Relaxed structures: MnIr3Al2

One point defect at a time was put into MnIr3Al2: Al vacancy; Mn vacancy. The perfect cell has 24 atoms. Its lattice was held, and the atoms relaxed.

MnIr3Al2 (P4/mmm), spin-polarized, relaxed in r2SCAN (VASP):
{"group": "P4/mmm", "cell": {"a": 2.99, "c": 9.179}, "sites": [["Al", "2g", 0, 0, 0.3337], ["Ir", "1d", 0.5, 0.5, 0.5], ["Ir", "2h", 0.5, 0.5, 0.1782], ["Mn", "1a", 0, 0, 0]]}

A neutral Al vacancy in MnIr3Al2 (P4/mmm), 24-atom cell, spin-polarized, relaxed in r2SCAN (VASP):
{"group": "I4mm", "cell": {"a": 5.98, "c": 18.358}, "sites": [["Al", "2a", 0, 0, 0.33], ["Al", "2a", 0, 0, 0.6671], ["Al", "2a", 0, 0, 0.8286], ["Al", "4b", 0, 0.5, 0.1682], ["Al", "4b", 0, 0.5, 0.3314], ["Ir", "8c", 0.2443, 0.2443, 0.0896], ["Ir", "8c", 0.2482, 0.2482, 0.2488], ["Ir", "8c", 0.2496, 0.2496, 0.4114], ["Mn", "2a", 0, 0, 0.0008], ["Mn", "2a", 0, 0, 0.5057], ["Mn", "4b", 0, 0.5, 0.0013]]}

A neutral Al vacancy in MnIr3Al2 (P4/mmm), 24-atom cell, spin-polarized, relaxed in PBEsol (VASP):
{"group": "I4mm", "cell": {"a": 5.92, "c": 18.359}, "sites": [["Al", "2a", 0, 0, 0.3304], ["Al", "2a", 0, 0, 0.6672], ["Al", "2a", 0, 0, 0.8284], ["Al", "4b", 0, 0.5, 0.1679], ["Al", "4b", 0, 0.5, 0.3315], ["Ir", "8c", 0.2443, 0.2443, 0.0875], ["Ir", "8c", 0.2475, 0.2475, 0.2486], ["Ir", "8c", 0.2498, 0.2498, 0.4134], ["Mn", "2a", 0, 0, 0.0011], ["Mn", "2a", 0, 0, 0.5057], ["Mn", "4b", 0, 0.5, 0.0017]]}

A neutral Mn vacancy in MnIr3Al2 (P4/mmm), 24-atom cell, spin-polarized, relaxed in r2SCAN (VASP) (doubtful: the result may have an error that comes from the set-up or the analysis):
{"group": "I4/mmm", "cell": {"a": 5.98, "c": 18.358}, "sites": [["Al", "4e", 0, 0, 0.1666], ["Al", "4e", 0, 0, 0.3381], ["Al", "8g", 0, 0.5, 0.166], ["Ir", "8f", 0.25, 0.25, 0.25], ["Ir", "16m", 0.2456, 0.2456, 0.086], ["Mn", "2b", 0, 0, 0.5], ["Mn", "4c", 0, 0.5, 0]]}

A neutral Mn vacancy in MnIr3Al2 (P4/mmm), 24-atom cell, spin-polarized, relaxed in PBEsol (VASP) (doubtful: the result may have an error that comes from the set-up or the analysis):
{"group": "I4/mmm", "cell": {"a": 5.92, "c": 18.359}, "sites": [["Al", "4e", 0, 0, 0.167], ["Al", "4e", 0, 0, 0.34], ["Al", "8g", 0, 0.5, 0.1656], ["Ir", "8f", 0.25, 0.25, 0.25], ["Ir", "16m", 0.2433, 0.2433, 0.0823], ["Mn", "2b", 0, 0, 0.5], ["Mn", "4c", 0, 0.5, 0]]}
